Relaxed structures: VIrRh4

In VIrRh4, a fraction x of the Ir atoms was replaced by Ru. Every composition used one cell of 12 atoms with 2 of these sites, and the atoms and the lattice relaxed.

VIrRh4 (Cmmm), relaxed in r2SCAN (our DFT code):
{"group": "Cmmm", "cell": {"a": 3.796, "b": 11.337, "c": 3.8}, "sites": [["Ir", "2c", 0, 0.5, 0.5], ["Rh", "4i", 0, 0.3389, 0], ["Rh", "4j", 0, 0.1631, 0.5], ["V", "2a", 0, 0, 0]]}

VIrRh4 (Cmmm), relaxed in PBEsol (our DFT code):
{"group": "Cmmm", "cell": {"a": 3.777, "b": 11.285, "c": 3.779}, "sites": [["Ir", "2c", 0, 0.5, 0.5], ["Rh", "4i", 0, 0.3384, 0], ["Rh", "4j", 0, 0.1634, 0.5], ["V", "2a", 0, 0, 0]]}

VIrRh4 (Cmmm), relaxed in optPBE-vdW (VASP):
{"group": "Cmmm", "cell": {"a": 3.835, "b": 11.465, "c": 3.839}, "sites": [["Ir", "2c", 0, 0.5, 0.5], ["Rh", "4i", 0, 0.3389, 0], ["Rh", "4j", 0, 0.1632, 0.5], ["V", "2a", 0, 0, 0]]}

VIrRh4 (Cmmm), relaxed in HSE06 (our DFT code):
{"group": "Cmmm", "cell": {"a": 3.775, "b": 11.267, "c": 3.782}, "sites": [["Ir", "2c", 0, 0.5, 0.5], ["Rh", "4i", 0, 0.3395, 0], ["Rh", "4j", 0, 0.1625, 0.5], ["V", "2a", 0, 0, 0]]}

VIrRh4 (Cmmm), relaxed in vdW-DF-cx (SIESTA):
{"group": "Cmmm", "cell": {"a": 3.79, "b": 11.327, "c": 3.795}, "sites": [["Ir", "2c", 0, 0.5, 0.5], ["Rh", "4i", 0, 0.3384, 0], ["Rh", "4j", 0, 0.1636, 0.5], ["V", "2a", 0, 0, 0]]}

V2RuIrRh8 (C2/m), relaxed in PBEsol (our DFT code):
{"group": "C2/m", "cell": {"a": 7.534, "b": 7.541, "c": 5.957, "beta": 108.44}, "sites": [["Ir", "2b", 0, 0.5, 0], ["Rh", "4i", 0.1675, 0, 0.6723], ["Rh", "4i", 0.1693, 0.5, 0.6753], ["Rh", "8j", 0.0809, 0.2495, 0.3236], ["Ru", "2a", 0, 0, 0], ["V", "4e", 0.25, 0.25, 0]]}

V2RuIrRh8 (C2/m), relaxed in optPBE-vdW (VASP):
{"group": "C2/m", "cell": {"a": 7.652, "b": 7.661, "c": 6.049, "beta": 108.43}, "sites": [["Ir", "2b", 0, 0.5, 0], ["Rh", "4i", 0.1676, 0, 0.6731], ["Rh", "4i", 0.1697, 0.5, 0.6763], ["Rh", "8j", 0.0806, 0.2494, 0.3223], ["Ru", "2a", 0, 0, 0], ["V", "4e", 0.25, 0.25, 0]]}

V2RuIrRh8 (C2/m), relaxed in HSE06 (our DFT code):
{"group": "C2/m", "cell": {"a": 7.533, "b": 7.547, "c": 5.946, "beta": 108.48}, "sites": [["Ir", "2b", 0, 0.5, 0], ["Rh", "4i", 0.1677, 0, 0.6737], ["Rh", "4i", 0.1699, 0.5, 0.6773], ["Rh", "8j", 0.0804, 0.2494, 0.3213], ["Ru", "2a", 0, 0, 0], ["V", "4e", 0.25, 0.25, 0]]}

V2RuIrRh8 (C2/m), relaxed in vdW-DF-cx (SIESTA):
{"group": "C2/m", "cell": {"a": 7.566, "b": 7.575, "c": 5.981, "beta": 108.44}, "sites": [["Ir", "2b", 0, 0.5, 0], ["Rh", "4i", 0.1675, 0, 0.6722], ["Rh", "4i", 0.1692, 0.5, 0.6749], ["Rh", "8j", 0.0809, 0.2495, 0.3236], ["Ru", "2a", 0, 0, 0], ["V", "4e", 0.25, 0.25, 0]]}

VRuRh4 (P2/m), relaxed in r2SCAN (our DFT code):
{"group": "P2/m", "cell": {"a": 3.78, "b": 3.781, "c": 5.987, "beta": 108.4}, "sites": [["Rh", "2m", 0.3383, 0, 0.6769], ["Rh", "2n", 0.1621, 0.5, 0.3241], ["Ru", "1e", 0.5, 0.5, 0], ["V", "1a", 0, 0, 0]]}

VRuRh4 (started in P2/m), relaxed in PBEsol (our DFT code):
{"group": "Cmmm", "cell": {"a": 3.762, "b": 11.301, "c": 3.762}, "sites": [["Rh", "4i", 0, 0.338, 0], ["Rh", "4j", 0, 0.1625, 0.5], ["Ru", "2c", 0, 0.5, 0.5], ["V", "2a", 0, 0, 0]]}

VRuRh4 (P2/m), relaxed in HSE06 (our DFT code):
{"group": "P2/m", "cell": {"a": 3.757, "b": 3.764, "c": 5.952, "beta": 108.38}, "sites": [["Rh", "2m", 0.3388, 0, 0.6776], ["Rh", "2n", 0.1619, 0.5, 0.324], ["Ru", "1e", 0.5, 0.5, 0], ["V", "1a", 0, 0, 0]]}

VRuRh4 (P2/m), relaxed in vdW-DF-cx (SIESTA):
{"group": "P2/m", "cell": {"a": 3.779, "b": 3.779, "c": 5.985, "beta": 108.4}, "sites": [["Rh", "2m", 0.338, 0, 0.6759], ["Rh", "2n", 0.1626, 0.5, 0.3253], ["Ru", "1e", 0.5, 0.5, 0], ["V", "1a", 0, 0, 0]]}
